Relaxed structures: In2Ga2PAs3

Films of In2Ga2PAs3 with (11-20) faces were cut to different thicknesses. Each has the bulk's composition, and bare surfaces. The in-plane lattice was held at the bulk's, and all atoms relaxed.

In2Ga2PAs3 (R3m), relaxed in LDA (VASP):
{"group": "R3m", "cell": {"a": 4.077, "c": 40.203}, "sites": [["As", "3a", 0, 0, 0.2482], ["As", "3a", 0, 0, 0.5023], ["As", "3a", 0, 0, 0.7462], ["Ga", "3a", 0, 0, 0.188], ["Ga", "3a", 0, 0, 0.6859], ["In", "3a", 0, 0, 0.4375], ["In", "3a", 0, 0, 0.9395], ["P", "3a", 0, 0, 0.0024]]}

The (11-20) surface of In2Ga2PAs3 (R3m), 4.1 Å film, relaxed in LDA (VASP):
16
Lattice="13.6063 0 0 -1.2218 6.9556 0 0 0 15.0386" pbc="T T F"
As 3.283 1.965 6.11
As 9.519 5.358 6.116
As 6.784 0.216 6.316
P -0.62 3.692 6.514
In 9.223 0.183 7.23
Ga 5.436 2.026 7.2
Ga 11.66 5.456 7.218
In 1.766 3.709 7.276
In 2.377 0.231 7.763
Ga 12.27 1.978 7.82
In 8.612 3.661 7.809
Ga 4.826 5.504 7.838
P -0.009 0.214 8.525
As 6.174 3.694 8.723
As 10.13 1.881 8.922
As 2.673 5.443 8.928

The (11-20) surface of In2Ga2PAs3 (R3m), 6.1 Å film, relaxed in LDA (VASP):
24
Lattice="13.6063 0 0 -1.2218 6.9556 0 0 0 17.0772" pbc="T T F"
As 9.47 5.167 6.147
As 3.174 1.682 6.152
As 5.44 6.938 6.317
P 12.859 3.505 6.46
In 9.211 0.237 6.771
In 1.725 3.718 6.801
Ga 5.44 1.985 6.926
Ga 11.708 5.462 6.992
P -0.011 0.191 8.539
In 2.524 0.669 8.539
As 10.112 1.91 8.539
Ga 12.517 2.389 8.539
As 6.192 3.686 8.539
In 8.817 4.168 8.539
As 2.66 5.406 8.539
Ga 5.061 5.919 8.539
Ga 11.708 5.462 10.086
Ga 5.44 1.985 10.152
In 9.211 0.237 10.306
In 1.725 3.718 10.277
P 12.859 3.505 10.617
As 5.44 6.938 10.76
As 3.174 1.682 10.925
As 9.47 5.167 10.93

The (11-20) surface of In2Ga2PAs3 (R3m), 8.2 Å film, relaxed in LDA (VASP):
32
Lattice="13.6063 0 0 -1.2218 6.9556 0 0 0 19.1159" pbc="T T F"
As 3.176 1.703 6.045
As 9.499 5.193 6.049
As 5.447 6.936 6.359
P 12.858 3.508 6.566
In 9.216 0.163 6.903
In 1.728 3.647 6.944
Ga 5.384 1.937 6.998
Ga 11.654 5.435 7.106
In 2.469 0.559 8.308
In 8.741 4.031 8.284
Ga 12.477 2.304 8.545
Ga 5.016 5.808 8.483
P 13.573 0.139 8.588
As 10.078 1.845 8.645
As 6.158 3.611 8.561
As 2.621 5.349 8.64
As 3.232 1.871 10.476
P 12.962 3.617 10.528
As 9.467 5.323 10.471
As 6.769 0.133 10.555
Ga 5.627 2.33 10.633
Ga 11.866 5.781 10.57
In 9.352 0.553 10.832
In 1.858 4.037 10.808
Ga 12.265 1.957 12.01
Ga 4.773 5.415 12.118
In 2.339 0.169 12.172
In 8.605 3.641 12.212
P 13.469 0.03 12.55
As 6.058 3.458 12.757
As 10.11 1.715 13.067
As 2.565 5.181 13.071

The (11-20) surface of In2Ga2PAs3 (R3m), 10.2 Å film, relaxed in LDA (VASP):
40
Lattice="13.6063 0 0 -1.2218 6.9556 0 0 0 21.1545" pbc="T T F"
As 3.163 1.632 6.084
As 9.499 5.137 6.093
As 5.42 6.902 6.361
P 12.828 3.483 6.587
In 9.195 0.128 6.816
In 1.701 3.603 6.855
Ga 5.379 1.913 7.002
Ga 11.651 5.422 7.142
In 2.47 0.554 8.396
In 8.751 4.036 8.376
As 10.089 1.839 8.492
As 2.62 5.333 8.489
Ga 5.004 5.794 8.508
P 13.568 0.135 8.638
Ga 12.473 2.303 8.596
As 6.156 3.604 8.56
As 6.735 0.076 10.577
In 9.308 0.529 10.577
As 3.197 1.815 10.577
Ga 5.602 2.277 10.577
P 12.933 3.562 10.577
In 1.828 4.015 10.577
As 9.453 5.281 10.577
Ga 11.862 5.75 10.577
P 13.568 0.135 12.517
Ga 12.473 2.303 12.559
As 6.156 3.604 12.594
Ga 5.004 5.794 12.647
As 10.089 1.839 12.662
As 2.62 5.333 12.665
In 2.47 0.554 12.758
In 8.751 4.036 12.778
Ga 11.651 5.422 14.013
Ga 5.379 1.913 14.153
In 9.195 0.128 14.339
In 1.701 3.603 14.299
P 12.828 3.483 14.568
As 5.42 6.902 14.793
As 3.163 1.632 15.071
As 9.499 5.137 15.062
